Trigonal Ge4SnS2Se3 from first principles

Ge4SnS2Se3 was modelled from Pb4SnS2Se3 (R3m; itself made from Pb4SnS4Te by substitution) by replacing Pb by Ge.

The geometry is from r2SCAN (VASP, 500 eV cutoff) under symmetry constraints. Values from PBEsol (VASP) and the machine-learned potential PET-OMat-S follow a separate relaxation.

Computing times, on virtual CPUs of a shared Intel Xeon server
Method | k-points | One run
r2SCAN (VASP) | 10×10×10 | 4 min on 16 CPUs
PBEsol (VASP) | 10×10×10 | 3.9 min on 8 CPUs
LAK (VASP) | 10×10×10 | 14 min on 4 CPUs
PET-OMat-S | n/a | under 1 s on 1 CPU
One run is the wall time to compute the 10-atom cell from scratch, at fixed geometry with those k-points, plus any analysis of its bands, orbitals and charges, which differs between methods.

A machine-learned potential finds that this structure, once disturbed, distorts and gains at least 33 meV per atom. The formation energy's elemental references include the S8 molecule.

Formation energy (eV/atom): r2SCAN gives −0.178, PBEsol gives −0.278, PET-OMat-S gives −0.236
Volume per atom (Å³): r2SCAN gives 22.04, PBEsol gives 21.36, PET-OMat-S gives 22.58
Bulk modulus (GPa): PET-OMat-S gives 54

It has no band gap in r2SCAN.

At 0 K, PET-OMat-S finds it unstable, with imaginary vibration at the zone centre (down to 108i cm⁻¹).

data_Ge4SnS2Se3
_symmetry_space_group_name_H-M 'R-3m'
_symmetry_Int_Tables_number 166
_cell_length_a 3.958
_cell_length_b 3.958
_cell_length_c 48.743
_cell_angle_alpha 90
_cell_angle_beta 90
_cell_angle_gamma 120
loop_
_atom_site_label
_atom_site_fract_x
_atom_site_fract_y
_atom_site_fract_z
S1 0 0 0.3975
Se1 0 0 0
Se2 0 0 0.2053
Sn1 0 0 0.5
Ge1 0 0 0.0948
Ge2 0 0 0.2999

Sn has 6 Se at 2.96 Å; Ge has 3 S at 2.73 and 3 Se at 2.80 to 2.81 Å.